Relaxed structures: MgGeO3

In MgGeO3, one Mg atom in 6 was replaced by Co, Ni or Zn. All runs used one cell of 30 atoms, in which the atoms and the lattice relaxed.

Co substituting for Mg in MgGeO3 (Cmcm), 1 in 6, spin-polarized, relaxed in HSE06:
{"group": "Amm2", "cell": {"a": 6.926, "b": 8.43, "c": 9.378}, "sites": [["Co", "2a", 0, 0, 0.605], ["Ge", "4c", 0.2483, 0, 0.3337], ["Ge", "8f", 0.2515, 0.1672, 0.8336], ["Mg", "2b", 0.5, 0, 0.0741], ["Mg", "4d", 0, 0.1679, 0.0931], ["Mg", "4e", 0.5, 0.1674, 0.5706], ["O", "2a", 0, 0, 0.2495], ["O", "2b", 0.5, 0, 0.4157], ["O", "4c", 0.1903, 0, 0.9624], ["O", "4c", 0.3072, 0, 0.7027], ["O", "4d", 0, 0.17, 0.7525], ["O", "4e", 0.5, 0.1651, 0.9157], ["O", "8f", 0.1923, 0.1679, 0.4621], ["O", "8f", 0.31, 0.1669, 0.2028]]}

Co substituting for Mg in MgGeO3 (Cmcm), 1 in 6, spin-polarized, relaxed in PBEsol:
{"group": "Amm2", "cell": {"a": 6.941, "b": 8.472, "c": 9.409}, "sites": [["Co", "2a", 0, 0, 0.6078], ["Ge", "4c", 0.2473, 0, 0.3343], ["Ge", "8f", 0.2515, 0.1673, 0.8337], ["Mg", "2b", 0.5, 0, 0.0754], ["Mg", "4d", 0, 0.1692, 0.0921], ["Mg", "4e", 0.5, 0.1678, 0.5706], ["O", "2a", 0, 0, 0.2485], ["O", "2b", 0.5, 0, 0.4163], ["O", "4c", 0.1908, 0, 0.9637], ["O", "4c", 0.305, 0, 0.7002], ["O", "4d", 0, 0.1696, 0.7518], ["O", "4e", 0.5, 0.1645, 0.9159], ["O", "8f", 0.1926, 0.1681, 0.4637], ["O", "8f", 0.3095, 0.167, 0.2013]]}

Co substituting for Mg in MgGeO3 (Cmcm), 1 in 6, spin-polarized, relaxed in r2SCAN:
{"group": "Amm2", "cell": {"a": 6.932, "b": 8.443, "c": 9.382}, "sites": [["Co", "2a", 0, 0, 0.6054], ["Ge", "4c", 0.2479, 0, 0.334], ["Ge", "8f", 0.2515, 0.1672, 0.8336], ["Mg", "2b", 0.5, 0, 0.0751], ["Mg", "4d", 0, 0.1683, 0.0922], ["Mg", "4e", 0.5, 0.1675, 0.5711], ["O", "2a", 0, 0, 0.2492], ["O", "2b", 0.5, 0, 0.416], ["O", "4c", 0.1902, 0, 0.963], ["O", "4c", 0.3069, 0, 0.7018], ["O", "4d", 0, 0.17, 0.7522], ["O", "4e", 0.5, 0.1649, 0.9158], ["O", "8f", 0.1923, 0.168, 0.4628], ["O", "8f", 0.31, 0.1669, 0.2021]]}

Co substituting for Mg in MgGeO3 (Cmcm), 1 in 6, spin-polarized, relaxed in r2SCAN+rVV10:
{"group": "Amm2", "cell": {"a": 6.914, "b": 8.425, "c": 9.351}, "sites": [["Co", "2a", 0, 0, 0.6047], ["Ge", "4c", 0.2479, 0, 0.334], ["Ge", "8f", 0.2515, 0.1672, 0.8336], ["Mg", "2b", 0.5, 0, 0.0756], ["Mg", "4d", 0, 0.1682, 0.0917], ["Mg", "4e", 0.5, 0.1675, 0.5718], ["O", "2a", 0, 0, 0.2491], ["O", "2b", 0.5, 0, 0.416], ["O", "4c", 0.19, 0, 0.9634], ["O", "4c", 0.3071, 0, 0.7013], ["O", "4d", 0, 0.1701, 0.7522], ["O", "4e", 0.5, 0.1649, 0.9158], ["O", "8f", 0.192, 0.168, 0.4633], ["O", "8f", 0.3102, 0.1669, 0.2017]]}

Ni substituting for Mg in MgGeO3 (Cmcm), 1 in 6, spin-polarized, relaxed in HSE06:
30
Lattice="4.2034 4.6894 0.0363 -4.2034 4.6894 0.0363 0 0.0539 6.9646" pbc="T T T"
Ge 1.386 4.721 0.067
O -2.817 5.901 0.43
O -0.06 5.885 0.418
O 2.833 5.885 0.418
Mg -0.05 2.451 1.637
Mg -1.382 7.141 1.673
O -1.426 3.934 1.792
O 1.386 3.911 1.774
O -0.005 8.624 1.829
Ni 1.386 7.27 2.233
O -2.817 5.936 3.085
O 0.007 5.933 3.086
O 2.765 5.933 3.086
Ge -0.029 0.066 3.495
Ge 1.386 4.696 3.515
Ge -1.402 4.756 3.531
O -2.817 3.516 3.952
O -0.022 3.523 3.96
O 2.794 3.523 3.96
O -0.008 0.831 5.205
Mg 1.386 2.305 5.22
O -1.423 5.52 5.242
O 1.386 5.509 5.271
Mg -1.413 2.276 5.356
Mg -0.019 6.965 5.392
O -2.817 3.536 6.536
O -0.022 3.51 6.604
O 2.794 3.51 6.604
Ge -1.431 4.727 6.986
Ge 0 9.416 7.023

Ni substituting for Mg in MgGeO3 (Cmcm), 1 in 6, spin-polarized, relaxed in PBEsol:
30
Lattice="4.2231 4.7021 0.0328 -4.2231 4.7021 0.0328 0 0.0486 6.9854" pbc="T T T"
Ge 1.393 4.745 0.075
O -2.83 5.927 0.417
O -0.068 5.909 0.419
O 2.853 5.909 0.419
Mg -0.06 2.448 1.654
Mg -1.378 7.15 1.687
O -1.444 3.932 1.794
O 1.393 3.912 1.78
O 0.006 8.634 1.827
Ni 1.393 7.299 2.241
O -2.83 5.967 3.085
O 0.013 5.969 3.1
O 2.772 5.969 3.1
Ge -0.03 0.07 3.502
Ge 1.393 4.706 3.522
Ge -1.408 4.772 3.535
O -2.83 3.506 3.956
O -0.027 3.515 3.962
O 2.812 3.515 3.962
O -0.004 0.835 5.217
O -1.434 5.537 5.25
Mg -1.419 2.28 5.342
Mg 1.393 2.322 5.282
O 1.393 5.522 5.286
Mg -0.019 6.982 5.375
O -2.83 3.522 6.539
O -0.019 3.499 6.622
O 2.805 3.499 6.622
Ge -1.438 4.729 6.996
Ge 0.001 9.431 7.029

Ni substituting for Mg in MgGeO3 (Cmcm), 1 in 6, spin-polarized, relaxed in r2SCAN:
30
Lattice="4.2097 4.6891 0.0327 -4.2097 4.6891 0.0327 0 0.0484 6.97" pbc="T T T"
Ge 1.388 4.727 0.068
O -2.821 5.906 0.424
O -0.062 5.89 0.418
O 2.839 5.89 0.418
Mg -0.052 2.442 1.646
Mg -1.382 7.131 1.679
O -1.43 3.929 1.788
O 1.388 3.908 1.775
O -0.004 8.618 1.821
Ni 1.388 7.265 2.221
O -2.821 5.94 3.08
O 0.006 5.939 3.088
O 2.77 5.939 3.088
Ge -0.029 0.065 3.496
Ge 1.388 4.692 3.515
Ge -1.404 4.755 3.529
O -2.821 3.503 3.949
O -0.025 3.512 3.958
O 2.801 3.512 3.958
O -0.006 0.828 5.209
O -1.427 5.517 5.241
Mg -1.414 2.277 5.34
Mg 1.388 2.311 5.255
O 1.388 5.506 5.271
Mg -0.019 6.967 5.373
O -2.821 3.523 6.532
O -0.019 3.498 6.604
O 2.796 3.498 6.604
Ge -1.432 4.719 6.986
Ge -0.001 9.408 7.018

Ni substituting for Mg in MgGeO3 (Cmcm), 1 in 6, spin-polarized, relaxed in r2SCAN+rVV10:
30
Lattice="4.201 4.6726 0.0287 -4.201 4.6726 0.0287 0 0.0425 6.9486" pbc="T T T"
Ge 1.385 4.714 0.066
O -2.816 5.889 0.421
O -0.06 5.876 0.417
O 2.831 5.876 0.417
Mg -0.049 2.427 1.649
Mg -1.381 7.1 1.677
O -1.426 3.914 1.777
O 1.385 3.894 1.768
O -0.004 8.586 1.806
Ni 1.385 7.231 2.195
O -2.816 5.921 3.064
O 0.005 5.919 3.076
O 2.766 5.919 3.076
Ge -0.028 0.061 3.484
Ge -1.403 4.734 3.513
Ge 1.385 4.671 3.503
O -2.816 3.482 3.931
O -0.027 3.489 3.941
O 2.797 3.489 3.941
O -0.006 0.821 5.194
O -1.424 5.493 5.222
O 1.385 5.481 5.249
Mg -1.411 2.271 5.311
Mg 1.385 2.305 5.251
Mg -0.019 6.943 5.339
O -2.816 3.5 6.507
O -0.016 3.478 6.578
O 2.787 3.478 6.578
Ge -1.428 4.697 6.96
Ge -0.002 9.369 6.989

Zn substituting for Mg in MgGeO3 (Cmcm), 1 in 6, relaxed in HSE06:
{"group": "Amm2", "cell": {"a": 6.941, "b": 8.414, "c": 9.354}, "sites": [["Ge", "4c", 0.2491, 0, 0.3335], ["Ge", "8f", 0.2513, 0.1664, 0.8333], ["Mg", "2b", 0.5, 0, 0.0737], ["Mg", "4d", 0, 0.1679, 0.0933], ["Mg", "4e", 0.5, 0.1666, 0.572], ["O", "2a", 0, 0, 0.2498], ["O", "2b", 0.5, 0, 0.4158], ["O", "4c", 0.1902, 0, 0.963], ["O", "4c", 0.3121, 0, 0.7039], ["O", "4d", 0, 0.1675, 0.7512], ["O", "4e", 0.5, 0.1663, 0.9168], ["O", "8f", 0.1914, 0.1673, 0.4628], ["O", "8f", 0.3099, 0.1669, 0.2031], ["Zn", "2a", 0, 0, 0.5964]]}

Zn substituting for Mg in MgGeO3 (Cmcm), 1 in 6, relaxed in PBEsol:
{"group": "Amm2", "cell": {"a": 6.963, "b": 8.457, "c": 9.381}, "sites": [["Ge", "4c", 0.2486, 0, 0.3338], ["Ge", "8f", 0.2515, 0.1664, 0.8331], ["Mg", "2b", 0.5, 0, 0.0745], ["Mg", "4d", 0, 0.1684, 0.0927], ["Mg", "4e", 0.5, 0.1665, 0.5724], ["O", "2a", 0, 0, 0.249], ["O", "2b", 0.5, 0, 0.4162], ["O", "4c", 0.1907, 0, 0.9644], ["O", "4c", 0.3118, 0, 0.7022], ["O", "4d", 0, 0.1673, 0.7506], ["O", "4e", 0.5, 0.1662, 0.9173], ["O", "8f", 0.1917, 0.1672, 0.4645], ["O", "8f", 0.3094, 0.167, 0.2016], ["Zn", "2a", 0, 0, 0.5969]]}

Zn substituting for Mg in MgGeO3 (Cmcm), 1 in 6, relaxed in r2SCAN:
{"group": "Amm2", "cell": {"a": 6.948, "b": 8.426, "c": 9.355}, "sites": [["Ge", "4c", 0.2489, 0, 0.3336], ["Ge", "8f", 0.2514, 0.1664, 0.8332], ["Mg", "2b", 0.5, 0, 0.0745], ["Mg", "4d", 0, 0.1681, 0.0926], ["Mg", "4e", 0.5, 0.1666, 0.5727], ["O", "2a", 0, 0, 0.2495], ["O", "2b", 0.5, 0, 0.416], ["O", "4c", 0.1902, 0, 0.9637], ["O", "4c", 0.3122, 0, 0.7031], ["O", "4d", 0, 0.1673, 0.7509], ["O", "4e", 0.5, 0.1663, 0.9169], ["O", "8f", 0.1913, 0.1673, 0.4635], ["O", "8f", 0.3099, 0.1669, 0.2024], ["Zn", "2a", 0, 0, 0.596]]}

Zn substituting for Mg in MgGeO3 (Cmcm), 1 in 6, relaxed in r2SCAN+rVV10:
{"group": "Amm2", "cell": {"a": 6.93, "b": 8.408, "c": 9.325}, "sites": [["Ge", "4c", 0.2489, 0, 0.3337], ["Ge", "8f", 0.2513, 0.1664, 0.8332], ["Mg", "2b", 0.5, 0, 0.075], ["Mg", "4d", 0, 0.168, 0.0921], ["Mg", "4e", 0.5, 0.1666, 0.5733], ["O", "2a", 0, 0, 0.2496], ["O", "2b", 0.5, 0, 0.416], ["O", "4c", 0.19, 0, 0.9641], ["O", "4c", 0.3124, 0, 0.7027], ["O", "4d", 0, 0.1673, 0.7509], ["O", "4e", 0.5, 0.1663, 0.9169], ["O", "8f", 0.1911, 0.1673, 0.464], ["O", "8f", 0.3101, 0.1669, 0.202], ["Zn", "2a", 0, 0, 0.5952]]}
